Relaxed structures: SrPt2GaAl

Films of SrPt2GaAl with (100) faces were cut to different thicknesses. Each has the bulk's composition, and bare surfaces. The in-plane lattice was held at the bulk's, and all atoms relaxed.

The (100) surface of SrPt2GaAl (I-4m2), 4.2 Å film, relaxed in r2SCAN:
10
Lattice="11.1419 0 0 0 4.2301 0 0 0 15.1023" pbc="T T F"
Al 8.56 0 6.488
Sr 5.504 2.115 6.496
Pt 9.81 2.115 6.545
Ga 2.638 0 6.633
Pt 1.343 2.115 6.844
Pt 6.914 0 8.258
Ga 8.209 2.115 8.47
Pt 4.239 0 8.558
Sr 11.075 0 8.606
Al 2.989 2.115 8.615

The (100) surface of SrPt2GaAl (I-4m2), 4.2 Å film, relaxed in PBEsol:
10
Lattice="11.0672 0 0 0 4.2046 0 0 0 15.1023" pbc="T T F"
Al 8.491 0 6.474
Sr 5.462 2.102 6.542
Pt 9.756 2.102 6.535
Ga 2.627 0 6.635
Pt 1.331 2.102 6.827
Pt 6.865 0 8.275
Ga 8.16 2.102 8.468
Pt 4.223 0 8.567
Sr 10.996 0 8.561
Al 2.957 2.102 8.628

The (100) surface of SrPt2GaAl (I-4m2), 6.3 Å film, relaxed in r2SCAN:
15
Lattice="11.1419 0 0 0 4.2301 0 0 0 17.2046" pbc="T T F"
Ga 2.686 0 6.544
Pt 9.787 2.115 6.535
Al 8.481 0 6.605
Pt 1.353 2.115 6.558
Sr 5.559 2.115 6.603
Sr 0.025 0 8.602
Pt 4.157 0 8.602
Pt 6.964 0 8.602
Al 2.718 2.115 8.602
Ga 8.396 2.115 8.602
Al 8.481 0 10.6
Pt 1.353 2.115 10.646
Sr 5.559 2.115 10.602
Ga 2.686 0 10.661
Pt 9.787 2.115 10.67

The (100) surface of SrPt2GaAl (I-4m2), 6.3 Å film, relaxed in PBEsol:
15
Lattice="11.0672 0 0 0 4.2046 0 0 0 17.2046" pbc="T T F"
Ga 2.664 0 6.545
Pt 9.737 2.102 6.542
Al 8.424 0 6.603
Pt 1.331 2.102 6.559
Sr 5.524 2.102 6.632
Sr 0.024 0 8.602
Pt 4.14 0 8.602
Pt 6.904 0 8.602
Al 2.702 2.102 8.602
Ga 8.34 2.102 8.602
Al 8.424 0 10.601
Pt 1.331 2.102 10.646
Sr 5.524 2.102 10.572
Ga 2.664 0 10.66
Pt 9.737 2.102 10.662

The (100) surface of SrPt2GaAl (I-4m2), 8.4 Å film, relaxed in r2SCAN:
20
Lattice="11.1419 0 0 0 4.2301 0 0 0 19.3069" pbc="T T F"
Ga 2.646 0 6.519
Sr 5.543 2.115 6.533
Al 8.54 0 6.571
Pt 1.338 2.115 6.635
Pt 9.823 2.115 6.584
Pt 4.157 0 8.529
Pt 6.966 0 8.483
Ga 8.365 2.115 8.624
Sr 0.014 0 8.711
Al 2.747 2.115 8.655
Sr 5.585 2.115 10.596
Ga 2.794 0 10.683
Al 8.318 0 10.652
Pt 1.395 2.115 10.824
Pt 9.728 2.115 10.777
Pt 4.252 0 12.722
Pt 6.909 0 12.672
Al 2.969 2.115 12.736
Sr 11.114 0 12.774
Ga 8.217 2.115 12.788

The (100) surface of SrPt2GaAl (I-4m2), 8.4 Å film, relaxed in PBEsol:
20
Lattice="11.0672 0 0 0 4.2046 0 0 0 19.3069" pbc="T T F"
Ga 2.625 0 6.526
Al 8.479 0 6.578
Pt 1.32 2.102 6.633
Sr 5.512 2.102 6.572
Pt 9.765 2.102 6.592
Pt 4.145 0 8.532
Pt 6.904 0 8.496
Ga 8.313 2.102 8.631
Sr 0.011 0 8.708
Al 2.729 2.102 8.654
Sr 5.545 2.102 10.598
Ga 2.779 0 10.676
Al 8.262 0 10.653
Pt 1.371 2.102 10.811
Pt 9.678 2.102 10.775
Pt 4.232 0 12.715
Pt 6.853 0 12.674
Sr 11.045 0 12.735
Al 2.945 2.102 12.729
Ga 8.158 2.102 12.781

The (100) surface of SrPt2GaAl (I-4m2), 10.5 Å film, relaxed in r2SCAN:
25
Lattice="11.1419 0 0 0 4.2301 0 0 0 21.4092" pbc="T T F"
Ga 2.65 0 6.533
Al 8.522 0 6.602
Pt 1.34 2.115 6.61
Sr 5.559 2.115 6.586
Pt 9.802 2.115 6.562
Pt 6.965 0 8.545
Sr 0.011 0 8.628
Pt 4.167 0 8.555
Al 2.78 2.115 8.611
Ga 8.355 2.115 8.608
Ga 2.802 0 10.705
Al 8.33 0 10.705
Pt 1.372 2.115 10.705
Sr 5.568 2.115 10.705
Pt 9.76 2.115 10.705
Sr 0.011 0 12.781
Al 2.78 2.115 12.799
Ga 8.355 2.115 12.801
Pt 4.167 0 12.855
Pt 6.965 0 12.864
Al 8.522 0 14.807
Pt 1.34 2.115 14.799
Sr 5.559 2.115 14.823
Pt 9.802 2.115 14.847
Ga 2.65 0 14.876

The (100) surface of SrPt2GaAl (I-4m2), 10.5 Å film, relaxed in PBEsol:
25
Lattice="11.0672 0 0 0 4.2046 0 0 0 21.4092" pbc="T T F"
Ga 2.628 0 6.55
Al 8.461 0 6.62
Pt 1.318 2.102 6.611
Sr 5.528 2.102 6.624
Pt 9.749 2.102 6.583
Sr 0.011 0 8.631
Pt 4.153 0 8.56
Pt 6.9 0 8.562
Al 2.757 2.102 8.619
Ga 8.303 2.102 8.625
Ga 2.788 0 10.705
Al 8.276 0 10.705
Pt 1.347 2.102 10.705
Sr 5.527 2.102 10.705
Pt 9.719 2.102 10.705
Sr 0.011 0 12.779
Pt 4.153 0 12.85
Pt 6.9 0 12.847
Al 2.757 2.102 12.791
Ga 8.303 2.102 12.784
Al 8.461 0 14.789
Pt 1.318 2.102 14.798
Sr 5.528 2.102 14.786
Pt 9.749 2.102 14.827
Ga 2.628 0 14.859
